Relaxed structures: CsKBi3

In CsKBi3, every K atom was replaced by Na or Rb. Each began in the structure of CsKBi3, and the atoms and the lattice relaxed within its symmetry.

CsKBi3 (Fmmm), relaxed in PBEsol (GPAW):
{"group": "Fmmm", "cell": {"a": 8.854, "b": 11.409, "c": 16.896}, "sites": [["Bi", "8i", 0, 0, 0.1657], ["Bi", "16n", 0.1959, 0, 0.4128], ["Cs", "8f", 0.25, 0.25, 0.25], ["K", "8h", 0, 0.2178, 0]]}

CsNaBi3 (Fmmm), relaxed in PBEsol (GPAW):
{"group": "Fmmm", "cell": {"a": 8.932, "b": 10.221, "c": 17.876}, "sites": [["Bi", "8i", 0, 0, 0.1443], ["Bi", "16n", 0.1882, 0, 0.4188], ["Cs", "8f", 0.25, 0.25, 0.25], ["Na", "8h", 0, 0.2171, 0]]}

CsRbBi3 (Fmmm), relaxed in PBEsol (GPAW):
{"group": "Fmmm", "cell": {"a": 8.855, "b": 11.872, "c": 16.485}, "sites": [["Bi", "8i", 0, 0, 0.1739], ["Bi", "16n", 0.198, 0, 0.41], ["Cs", "8f", 0.25, 0.25, 0.25], ["Rb", "8h", 0, 0.2185, 0]]}

CsRbBi3 (Fmmm), held on the lattice of CsKBi3, relaxed in r2SCAN (VASP):
{"group": "Fmmm", "cell": {"a": 9.105, "b": 11.35, "c": 17.858}, "sites": [["Bi", "8i", 0, 0, 0.1606], ["Bi", "16n", 0.2107, 0, 0.4172], ["Cs", "8f", 0.25, 0.25, 0.25], ["Rb", "8h", 0, 0.2254, 0]]}

CsRbBi3 (Fmmm), held on the lattice of CsKBi3, relaxed in PBEsol (GPAW):
{"group": "Fmmm", "cell": {"a": 8.854, "b": 11.409, "c": 16.897}, "sites": [["Bi", "8i", 0, 0, 0.1683], ["Bi", "16n", 0.1986, 0, 0.4125], ["Cs", "8f", 0.25, 0.25, 0.25], ["Rb", "8h", 0, 0.2203, 0]]}
